Magnetic moments of NiVMoO7 (P-1)

The starting structure is that of CrVMoO7 (P-1), with V replaced by Ni, and Cr replaced by V.

VASP relaxed the atoms and the lattice in PBE+U, with PBE PAW potentials (O, V_pv, Ni_pv, Mo_pv), a 520 eV cutoff, Gaussian smearing of 0.05 eV, U = 3.25 eV on V d, U = 6.2 eV on Ni d, U = 4.38 eV on Mo d and 4×4×3 k-points along the computed cell's own vectors. r2SCAN was run once at that geometry, with no U, from the same starting spins. The spins are collinear and spin–orbit coupling is left out, so no moment has an orbital part. An atom's moment is the part within a sphere round it, so the atoms' moments needn't add up to the cell's. In a test, such moments on V to Ni lay typically 0.2 to 0.4 μB from measured ordered moments. In a test, a search of spin orders like the one below ended with antiparallel spins for three in four known antiferromagnets, and with parallel ones for seven in eight ferromagnets.

Computing times, on virtual CPUs of a shared server
Method | k-points | Work | Runs | Total CPU time
PBE+U (VASP) | 4×4×3 | 1 cell of 20 atoms, relaxed | 16 | 9.6 h
r2SCAN (VASP) | 4×4×3 | 1 cell of 20 atoms, fixed geometry | 1 | 77 min
A total includes any relaxation, mostly from another method's geometry, and further runs for band edges, spin states, other properties or references, whose cells and meshes can differ.

The PBE+U formation energy is against the pure elements, each relaxed by the same method but with no U on V, Ni or Mo. It includes the fitted corrections of Wang et al. (2021) that the Materials Project uses: −0.687 eV for each O, −1.700 eV for each V, −2.541 eV for each Ni and −3.202 eV for each Mo. In a test on known compounds, such values lay typically 0.05 eV per atom from measured enthalpies, and over 0.18 in one case of ten. It doesn't show whether the crystal is stable against other compounds.

The crystal is triclinic, P-1 (No. 2), with a = 5.583 Å, b = 6.510 Å, c = 8.384 Å, α = 81.1°, β = 83.9°, γ = 74.1°. These and the sites are of the conventional cell, and the computed one has 20 atoms.

Element | Site | Position | Spin moment in PBE+U (μB) | Spin moment in r2SCAN (μB)
O | 2i | 0.2599, 0.0161, 0.1169 | 0.01 | 0.02
O | 2i | 0.3621, 0.3637, 0.7617 | 0.04 | 0.06
O | 2i | 0.1114, 0.6406, 0.2155 | 0.02 | 0.02
O | 2i | 0.2009, 0.0232, 0.6482 | 0.11 | 0.12
O | 2i | 0.0960, 0.6335, 0.5421 | 0.38 | 0.44
O | 2i | 0.5990, 0.3015, 0.0910 | 0.03 | 0.06
O | 2i | 0.3927, 0.3062, 0.4521 | 0.48 | 0.50
V | 2i | 0.1552, 0.2904, 0.6057 | −0.14 | −0.18
Ni | 2i | 0.6963, 0.2976, 0.3088 | 1.83 | 1.80
Mo | 2i | 0.3590, 0.7470, 0.1144 | 0.02 | 0.01

Property | Method and value
Net spin moment of the 20-atom cell | PBE+U gives 6.00 μB, r2SCAN gives 6.00 μB
Formation energy | PBE+U gives −1.776 eV/atom
Volume | PBE+U gives 14.45 Å³ per atom

In PBE+U the state given has parallel spins, and a gap at the computed k-points. Its spins started with sizes of 3 μB on V, 3 μB on Ni and 1 μB on Mo. The crystal was first relaxed from a start with parallel spins, and one other pattern of signs was then tried at that geometry. The first state is the one given. The other had antiparallel spins that cancel, and lay 55 meV per atom of Ni above it. An order that wasn't tried may lie lower. The relaxation kept the symmetry of the atoms and their starting spins. Any distortions of under 0.02 Å were then averaged out.